Relaxed structures: GaAl3As2PSb

Biaxial strain was applied to GaAl3As2PSb in the (001) plane. Positive strain is tensile. Indices refer to the conventional cell of the ordered crystal (Pm). The atoms and the rest of the lattice relaxed, so that the only stress is the imposed one.

GaAl3As2PSb (Pm), -1% biaxial strain in the (001) plane, relaxed in HSE06:
{"group": "Pm", "cell": {"a": 6.977, "b": 4.025, "c": 7.078, "beta": 109.22}, "sites": [["Al", "1a", 0.0002, 0, 0.4823], ["Al", "1a", 0.5137, 0, 0.0056], ["Al", "1b", 0.9932, 0.5, 0.0202], ["As", "1a", 0.6255, 0, 0.3733], ["As", "1b", 0.624, 0.5, 0.8735], ["Ga", "1b", 0.4951, 0.5, 0.4971], ["P", "1b", 0.1253, 0.5, 0.3759], ["Sb", "1a", 0.1232, 0, 0.8721]]}

GaAl3As2PSb (Pm), -1% biaxial strain in the (001) plane, relaxed in PBEsol:
{"group": "Pm", "cell": {"a": 6.956, "b": 4.02, "c": 7.061, "beta": 109.15}, "sites": [["Al", "1a", 0.0005, 0, 0.482], ["Al", "1a", 0.5135, 0, 0.0054], ["Al", "1b", 0.9929, 0.5, 0.0208], ["As", "1a", 0.6252, 0, 0.3735], ["As", "1b", 0.6233, 0.5, 0.8726], ["Ga", "1b", 0.4955, 0.5, 0.4972], ["P", "1b", 0.1266, 0.5, 0.3768], ["Sb", "1a", 0.1225, 0, 0.8717]]}

GaAl3As2PSb (Pm), -1% biaxial strain in the (001) plane, relaxed in r2SCAN:
{"group": "Pm", "cell": {"a": 6.973, "b": 4.027, "c": 7.072, "beta": 109.19}, "sites": [["Al", "1a", 0.0002, 0, 0.4823], ["Al", "1a", 0.5136, 0, 0.0053], ["Al", "1b", 0.9929, 0.5, 0.0201], ["As", "1a", 0.6254, 0, 0.3732], ["As", "1b", 0.6239, 0.5, 0.8735], ["Ga", "1b", 0.4954, 0.5, 0.4973], ["P", "1b", 0.1257, 0.5, 0.3761], ["Sb", "1a", 0.123, 0, 0.8721]]}

GaAl3As2PSb (Pm), -0.5% biaxial strain in the (001) plane, relaxed in HSE06:
{"group": "Pm", "cell": {"a": 7.013, "b": 4.045, "c": 7.066, "beta": 109.36}, "sites": [["Al", "1a", 0.0001, 0, 0.4819], ["Al", "1a", 0.5136, 0, 0.0051], ["Al", "1b", 0.9929, 0.5, 0.0194], ["As", "1a", 0.6257, 0, 0.3738], ["As", "1b", 0.6241, 0.5, 0.874], ["Ga", "1b", 0.4948, 0.5, 0.4966], ["P", "1b", 0.1252, 0.5, 0.3762], ["Sb", "1a", 0.1236, 0, 0.873]]}

GaAl3As2PSb (Pm), -0.5% biaxial strain in the (001) plane, relaxed in PBEsol:
{"group": "Pm", "cell": {"a": 6.991, "b": 4.041, "c": 7.048, "beta": 109.28}, "sites": [["Al", "1a", 0.0004, 0, 0.4816], ["Al", "1a", 0.5134, 0, 0.005], ["Al", "1b", 0.9926, 0.5, 0.02], ["As", "1a", 0.6255, 0, 0.3741], ["As", "1b", 0.6234, 0.5, 0.8732], ["Ga", "1b", 0.4951, 0.5, 0.4966], ["P", "1b", 0.1265, 0.5, 0.377], ["Sb", "1a", 0.123, 0, 0.8726]]}

GaAl3As2PSb (Pm), -0.5% biaxial strain in the (001) plane, relaxed in r2SCAN:
{"group": "Pm", "cell": {"a": 7.008, "b": 4.047, "c": 7.061, "beta": 109.32}, "sites": [["Al", "1a", 0.0001, 0, 0.482], ["Al", "1a", 0.5135, 0, 0.0049], ["Al", "1b", 0.9926, 0.5, 0.0193], ["As", "1a", 0.6257, 0, 0.3738], ["As", "1b", 0.624, 0.5, 0.874], ["Ga", "1b", 0.4952, 0.5, 0.4968], ["P", "1b", 0.1255, 0.5, 0.3763], ["Sb", "1a", 0.1234, 0, 0.8729]]}

GaAl3As2PSb (Pm), +0.5% biaxial strain in the (001) plane, relaxed in HSE06:
{"group": "Pm", "cell": {"a": 7.043, "b": 4.086, "c": 7.083, "beta": 109.62}, "sites": [["Al", "1a", 0.5188, 0, 0.0001], ["Al", "1a", 0.9957, 0, 0.4867], ["Al", "1b", 0.9822, 0.5, 0.0076], ["As", "1a", 0.6252, 0, 0.3737], ["As", "1b", 0.1249, 0.5, 0.3756], ["Ga", "1b", 0.5043, 0.5, 0.5056], ["P", "1b", 0.6234, 0.5, 0.875], ["Sb", "1a", 0.1254, 0, 0.8757]]}

GaAl3As2PSb (Pm), +0.5% biaxial strain in the (001) plane, relaxed in PBEsol:
{"group": "Pm", "cell": {"a": 7.022, "b": 4.081, "c": 7.062, "beta": 109.55}, "sites": [["Al", "1a", 0.5192, 0, 0.9997], ["Al", "1a", 0.9959, 0, 0.4868], ["Al", "1b", 0.9818, 0.5, 0.0079], ["As", "1a", 0.6248, 0, 0.3738], ["As", "1b", 0.1257, 0.5, 0.3763], ["Ga", "1b", 0.5045, 0.5, 0.5055], ["P", "1b", 0.6225, 0.5, 0.8738], ["Sb", "1a", 0.1256, 0, 0.8761]]}

GaAl3As2PSb (Pm), +0.5% biaxial strain in the (001) plane, relaxed in r2SCAN:
{"group": "Pm", "cell": {"a": 7.038, "b": 4.088, "c": 7.078, "beta": 109.58}, "sites": [["Al", "1a", 0.5188, 0, 0], ["Al", "1a", 0.9958, 0, 0.4867], ["Al", "1b", 0.9823, 0.5, 0.0079], ["As", "1a", 0.6252, 0, 0.3737], ["As", "1b", 0.1249, 0.5, 0.3758], ["Ga", "1b", 0.5041, 0.5, 0.5053], ["P", "1b", 0.6234, 0.5, 0.8747], ["Sb", "1a", 0.1254, 0, 0.8758]]}

GaAl3As2PSb (Pm), +1% biaxial strain in the (001) plane, relaxed in HSE06:
{"group": "Pm", "cell": {"a": 7.032, "b": 4.106, "c": 7.118, "beta": 109.75}, "sites": [["Al", "1a", 0.5192, 0, 0.0001], ["Al", "1a", 0.9962, 0, 0.4869], ["Al", "1b", 0.9829, 0.5, 0.0078], ["As", "1a", 0.6247, 0, 0.3735], ["As", "1b", 0.1244, 0.5, 0.3755], ["Ga", "1b", 0.5048, 0.5, 0.5058], ["P", "1b", 0.6232, 0.5, 0.8751], ["Sb", "1a", 0.1247, 0, 0.8753]]}

GaAl3As2PSb (Pm), +1% biaxial strain in the (001) plane, relaxed in PBEsol:
{"group": "Pm", "cell": {"a": 7.01, "b": 4.101, "c": 7.097, "beta": 109.69}, "sites": [["Al", "1a", 0.5197, 0, 0.9998], ["Al", "1a", 0.9963, 0, 0.4869], ["Al", "1b", 0.9826, 0.5, 0.0082], ["As", "1a", 0.6242, 0, 0.3735], ["As", "1b", 0.1252, 0.5, 0.3762], ["Ga", "1b", 0.505, 0.5, 0.5058], ["P", "1b", 0.6223, 0.5, 0.8739], ["Sb", "1a", 0.1247, 0, 0.8757]]}

GaAl3As2PSb (Pm), +1% biaxial strain in the (001) plane, relaxed in r2SCAN:
{"group": "Pm", "cell": {"a": 7.028, "b": 4.108, "c": 7.113, "beta": 109.71}, "sites": [["Al", "1a", 0.5191, 0, 0], ["Al", "1a", 0.9962, 0, 0.4869], ["Al", "1b", 0.9831, 0.5, 0.0081], ["As", "1a", 0.6247, 0, 0.3735], ["As", "1b", 0.1244, 0.5, 0.3757], ["Ga", "1b", 0.5046, 0.5, 0.5056], ["P", "1b", 0.6232, 0.5, 0.8748], ["Sb", "1a", 0.1246, 0, 0.8754]]}

GaAl3As2PSb (Pm), +1% biaxial strain in the (001) plane, other dimensions held, relaxed in HSE06:
{"group": "Pm", "cell": {"a": 7.063, "b": 4.106, "c": 7.118, "beta": 109.67}, "sites": [["Al", "1a", 0.5188, 0, 0.0001], ["Al", "1a", 0.9959, 0, 0.4869], ["Al", "1b", 0.9826, 0.5, 0.0075], ["As", "1a", 0.6252, 0, 0.3736], ["As", "1b", 0.1245, 0.5, 0.3755], ["Ga", "1b", 0.5044, 0.5, 0.5057], ["P", "1b", 0.6235, 0.5, 0.8752], ["Sb", "1a", 0.1251, 0, 0.8755]]}

GaAl3As2PSb (Pm), +1% biaxial strain in the (001) plane, other dimensions held, relaxed in PBEsol:
{"group": "Pm", "cell": {"a": 7.043, "b": 4.101, "c": 7.097, "beta": 109.6}, "sites": [["Al", "1a", 0.5192, 0, 0.9998], ["Al", "1a", 0.996, 0, 0.4869], ["Al", "1b", 0.9822, 0.5, 0.0079], ["As", "1a", 0.6247, 0, 0.3738], ["As", "1b", 0.1253, 0.5, 0.3761], ["Ga", "1b", 0.5045, 0.5, 0.5056], ["P", "1b", 0.6228, 0.5, 0.8741], ["Sb", "1a", 0.1253, 0, 0.8759]]}

GaAl3As2PSb (Pm), +1% biaxial strain in the (001) plane, other dimensions held, relaxed in r2SCAN:
{"group": "Pm", "cell": {"a": 7.057, "b": 4.108, "c": 7.113, "beta": 109.63}, "sites": [["Al", "1a", 0.5188, 0, 0], ["Al", "1a", 0.996, 0, 0.4869], ["Al", "1b", 0.9827, 0.5, 0.0078], ["As", "1a", 0.6251, 0, 0.3736], ["As", "1b", 0.1245, 0.5, 0.3757], ["Ga", "1b", 0.5042, 0.5, 0.5054], ["P", "1b", 0.6235, 0.5, 0.875], ["Sb", "1a", 0.1251, 0, 0.8756]]}
